Relaxed structures: Hf6AlGaN2

A uniaxial stress strained Hf6AlGaN2 along [001]. Positive strain is tensile. Indices refer to the conventional cell of the ordered crystal (Amm2). The atoms and the rest of the lattice relaxed, so that the only stress is the imposed one.

Hf6AlGaN2 (Amm2), relaxed in BEEF-vdW (VASP):
{"group": "Amm2", "cell": {"a": 8.819, "b": 3.333, "c": 11.349}, "sites": [["Al", "2a", 0, 0, 0.2532], ["Ga", "2b", 0.5, 0, 0.7459], ["Hf", "2a", 0, 0, 0.9556], ["Hf", "2b", 0.5, 0, 0.047], ["Hf", "4c", 0.2059, 0, 0.6283], ["Hf", "4c", 0.296, 0, 0.3712], ["N", "4c", 0.2517, 0, 0.9995]]}

Hf6AlGaN2 (Amm2), -0.8% uniaxial strain along [001], relaxed in r2SCAN (VASP):
{"group": "Amm2", "cell": {"a": 8.771, "b": 3.324, "c": 11.195}, "sites": [["Al", "2a", 0, 0, 0.2524], ["Ga", "2b", 0.5, 0, 0.7467], ["Hf", "2a", 0, 0, 0.955], ["Hf", "2b", 0.5, 0, 0.0483], ["Hf", "4c", 0.2065, 0, 0.6282], ["Hf", "4c", 0.2962, 0, 0.3711], ["N", "4c", 0.252, 0, 0.9995]]}

Hf6AlGaN2 (Amm2), -0.8% uniaxial strain along [001], relaxed in PBEsol (VASP):
{"group": "Amm2", "cell": {"a": 8.745, "b": 3.303, "c": 11.137}, "sites": [["Al", "2a", 0, 0, 0.2521], ["Ga", "2b", 0.5, 0, 0.7468], ["Hf", "2a", 0, 0, 0.9563], ["Hf", "2b", 0.5, 0, 0.0472], ["Hf", "4c", 0.2074, 0, 0.6279], ["Hf", "4c", 0.2961, 0, 0.3714], ["N", "4c", 0.2518, 0, 0.9995]]}

Hf6AlGaN2 (Amm2), -0.8% uniaxial strain along [001], relaxed in BEEF-vdW (VASP):
{"group": "Amm2", "cell": {"a": 8.836, "b": 3.341, "c": 11.258}, "sites": [["Al", "2a", 0, 0, 0.2526], ["Ga", "2b", 0.5, 0, 0.7466], ["Hf", "2a", 0, 0, 0.9558], ["Hf", "2b", 0.5, 0, 0.0468], ["Hf", "4c", 0.2063, 0, 0.6287], ["Hf", "4c", 0.2956, 0, 0.3709], ["N", "4c", 0.2517, 0, 0.9995]]}

Hf6AlGaN2 (Amm2), +0.8% uniaxial strain along [001], relaxed in r2SCAN (VASP):
{"group": "Amm2", "cell": {"a": 8.736, "b": 3.308, "c": 11.375}, "sites": [["Al", "2a", 0, 0, 0.2537], ["Ga", "2b", 0.5, 0, 0.7453], ["Hf", "2a", 0, 0, 0.9547], ["Hf", "2b", 0.5, 0, 0.0486], ["Hf", "4c", 0.2056, 0, 0.6275], ["Hf", "4c", 0.2971, 0, 0.3719], ["N", "4c", 0.252, 0, 0.9995]]}

Hf6AlGaN2 (Amm2), +0.8% uniaxial strain along [001], relaxed in PBEsol (VASP):
{"group": "Amm2", "cell": {"a": 8.71, "b": 3.288, "c": 11.316}, "sites": [["Al", "2a", 0, 0, 0.2534], ["Ga", "2b", 0.5, 0, 0.7453], ["Hf", "2a", 0, 0, 0.9559], ["Hf", "2b", 0.5, 0, 0.0477], ["Hf", "4c", 0.2066, 0, 0.6271], ["Hf", "4c", 0.297, 0, 0.3722], ["N", "4c", 0.2518, 0, 0.9995]]}

Hf6AlGaN2 (Amm2), +0.8% uniaxial strain along [001], relaxed in BEEF-vdW (VASP):
{"group": "Amm2", "cell": {"a": 8.8, "b": 3.325, "c": 11.44}, "sites": [["Al", "2a", 0, 0, 0.2539], ["Ga", "2b", 0.5, 0, 0.7452], ["Hf", "2a", 0, 0, 0.9554], ["Hf", "2b", 0.5, 0, 0.0473], ["Hf", "4c", 0.2054, 0, 0.6279], ["Hf", "4c", 0.2965, 0, 0.3716], ["N", "4c", 0.2517, 0, 0.9995]]}

Hf6AlGaN2 (Amm2), +1.6% uniaxial strain along [001], relaxed in r2SCAN (VASP):
{"group": "Amm2", "cell": {"a": 8.718, "b": 3.301, "c": 11.465}, "sites": [["Al", "2a", 0, 0, 0.2544], ["Ga", "2b", 0.5, 0, 0.7445], ["Hf", "2a", 0, 0, 0.9545], ["Hf", "2b", 0.5, 0, 0.0489], ["Hf", "4c", 0.2051, 0, 0.6271], ["Hf", "4c", 0.2976, 0, 0.3723], ["N", "4c", 0.252, 0, 0.9995]]}

Hf6AlGaN2 (Amm2), +1.6% uniaxial strain along [001], relaxed in PBEsol (VASP):
{"group": "Amm2", "cell": {"a": 8.691, "b": 3.281, "c": 11.406}, "sites": [["Al", "2a", 0, 0, 0.254], ["Ga", "2b", 0.5, 0, 0.7446], ["Hf", "2a", 0, 0, 0.9556], ["Hf", "2b", 0.5, 0, 0.048], ["Hf", "4c", 0.2061, 0, 0.6266], ["Hf", "4c", 0.2975, 0, 0.3727], ["N", "4c", 0.2518, 0, 0.9995]]}

Hf6AlGaN2 (Amm2), +1.6% uniaxial strain along [001], relaxed in BEEF-vdW (VASP):
{"group": "Amm2", "cell": {"a": 8.78, "b": 3.318, "c": 11.53}, "sites": [["Al", "2a", 0, 0, 0.2546], ["Ga", "2b", 0.5, 0, 0.7445], ["Hf", "2a", 0, 0, 0.9551], ["Hf", "2b", 0.5, 0, 0.0476], ["Hf", "4c", 0.2049, 0, 0.6276], ["Hf", "4c", 0.2971, 0, 0.372], ["N", "4c", 0.2517, 0, 0.9995]]}

Hf6AlGaN2 (Amm2), +1.6% uniaxial strain along [001], other dimensions held, relaxed in r2SCAN (VASP):
{"group": "Amm2", "cell": {"a": 8.754, "b": 3.316, "c": 11.465}, "sites": [["Al", "2a", 0, 0, 0.2541], ["Ga", "2b", 0.5, 0, 0.7447], ["Hf", "2a", 0, 0, 0.9548], ["Hf", "2b", 0.5, 0, 0.0486], ["Hf", "4c", 0.2054, 0, 0.627], ["Hf", "4c", 0.2973, 0, 0.3724], ["N", "4c", 0.252, 0, 0.9995]]}

Hf6AlGaN2 (Amm2), +1.6% uniaxial strain along [001], other dimensions held, relaxed in PBEsol (VASP):
{"group": "Amm2", "cell": {"a": 8.728, "b": 3.295, "c": 11.406}, "sites": [["Al", "2a", 0, 0, 0.2538], ["Ga", "2b", 0.5, 0, 0.7449], ["Hf", "2a", 0, 0, 0.956], ["Hf", "2b", 0.5, 0, 0.0477], ["Hf", "4c", 0.2065, 0, 0.6265], ["Hf", "4c", 0.2972, 0, 0.3728], ["N", "4c", 0.2518, 0, 0.9995]]}

Hf6AlGaN2 (Amm2), +1.6% uniaxial strain along [001], other dimensions held, relaxed in BEEF-vdW (VASP):
{"group": "Amm2", "cell": {"a": 8.819, "b": 3.333, "c": 11.53}, "sites": [["Al", "2a", 0, 0, 0.2543], ["Ga", "2b", 0.5, 0, 0.7448], ["Hf", "2a", 0, 0, 0.9554], ["Hf", "2b", 0.5, 0, 0.0473], ["Hf", "4c", 0.2053, 0, 0.6274], ["Hf", "4c", 0.2967, 0, 0.3722], ["N", "4c", 0.2517, 0, 0.9995]]}
